Relaxed structures: NbSiC2

Shear strain was applied to NbSiC2 between [1-100] and [11-20]. The strain is the decrease of the right angle between them, in hundredths of a radian. Indices refer to the conventional cell of the ordered crystal (R3m). Only the atoms relaxed in the strained cells.

NbSiC2 (R3m), +2.25% shear strain between [1-100] and [11-20], relaxed in PBE (GPAW):
4
Lattice="-0.0361 -3.208 0 2.7601 -1.5727 0 0.9441 1.6144 5.5631" pbc="T T T"
C 2.761 -1.574 0.151
Si 2.76 -1.568 2.109
C 1.815 -3.173 2.649
Nb 1.853 0.004 4.827

NbSiC2 (R3m), +4.5% shear strain between [1-100] and [11-20], relaxed in PBE (GPAW):
4
Lattice="-0.0722 -3.208 0 2.7421 -1.5415 0 0.9622 1.6248 5.5631" pbc="T T T"
C 2.744 -1.544 0.151
Si 2.741 -1.533 2.109
C 1.778 -3.139 2.65
Nb 1.854 0.009 4.826

NbSiC2 (R3m), +6.75% shear strain between [1-100] and [11-20], relaxed in PBE (GPAW):
4
Lattice="-0.1083 -3.208 0 2.7241 -1.5102 0 0.9802 1.6352 5.5631" pbc="T T T"
C 2.727 -1.514 0.152
Si 2.722 -1.498 2.107
C 1.739 -3.104 2.651
Nb 1.855 0.013 4.826
